Relaxed structures: SiGe

In SiGe, one Si atom in 18 was replaced by Mn, Fe or In. All runs used one cell of 36 atoms, in which the atoms and the lattice relaxed.

Mn substituting for Si in SiGe (P-6m2), 1 in 18, spin-polarized, relaxed in PBE (GPAW):
{"group": "R3m", "cell": {"a": 11.88, "c": 19.572}, "sites": [["Ge", "9b", 0.2216, 0.4432, 0.4918], ["Ge", "9b", 0.2218, 0.1109, 0.6194], ["Ge", "9b", 0.2219, 0.4438, 0.9531], ["Ge", "9b", 0.2219, 0.4439, 0.6195], ["Ge", "9b", 0.222, 0.111, 0.4916], ["Ge", "9b", 0.2221, 0.4441, 0.8249], ["Mn", "3a", 0, 0, 0.9952], ["Si", "3a", 0, 0, 0.1167], ["Si", "3a", 0, 0, 0.3276], ["Si", "3a", 0, 0, 0.4495], ["Si", "3a", 0, 0, 0.662], ["Si", "3a", 0, 0, 0.7839], ["Si", "18c", 0.0001, 0.3336, 0.7828], ["Si", "18c", 0.0001, 0.3339, 0.3279]]}

Fe substituting for Si in SiGe (P-6m2), 1 in 18, spin-polarized, relaxed in PBE (GPAW):
{"group": "R3m", "cell": {"a": 11.859, "c": 19.527}, "sites": [["Fe", "3a", 0, 0, 0.9929], ["Ge", "9b", 0.2185, 0.1093, 0.9548], ["Ge", "9b", 0.2206, 0.1103, 0.1571], ["Ge", "9b", 0.2214, 0.1107, 0.6194], ["Ge", "9b", 0.222, 0.111, 0.4917], ["Ge", "9b", 0.222, 0.111, 0.2857], ["Ge", "9b", 0.222, 0.444, 0.493], ["Si", "3a", 0, 0, 0.1098], ["Si", "3a", 0, 0, 0.3278], ["Si", "3a", 0, 0, 0.4496], ["Si", "3a", 0, 0, 0.6624], ["Si", "3a", 0, 0, 0.7842], ["Si", "18c", 0, 0.3332, 0.4498], ["Si", "18c", 0.0001, 0.3336, 0.6615]]}

In substituting for Si in SiGe (P-6m2), 1 in 18, relaxed in PBE (GPAW):
{"group": "R3m", "cell": {"a": 11.902, "c": 19.737}, "sites": [["Ge", "9b", 0.2165, 0.4329, 0.6149], ["Ge", "9b", 0.2206, 0.4413, 0.4896], ["Ge", "9b", 0.221, 0.4419, 0.9544], ["Ge", "9b", 0.2216, 0.4431, 0.8281], ["Ge", "9b", 0.2218, 0.4436, 0.2861], ["Ge", "9b", 0.2221, 0.4441, 0.1583], ["In", "3a", 0, 0, 0.9968], ["Si", "3a", 0, 0, 0.1251], ["Si", "3a", 0, 0, 0.3282], ["Si", "3a", 0, 0, 0.4495], ["Si", "3a", 0, 0, 0.6616], ["Si", "3a", 0, 0, 0.7831], ["Si", "18c", 0.0008, 0.3351, 0.3281], ["Si", "18c", 0.0019, 0.335, 0.7822]]}
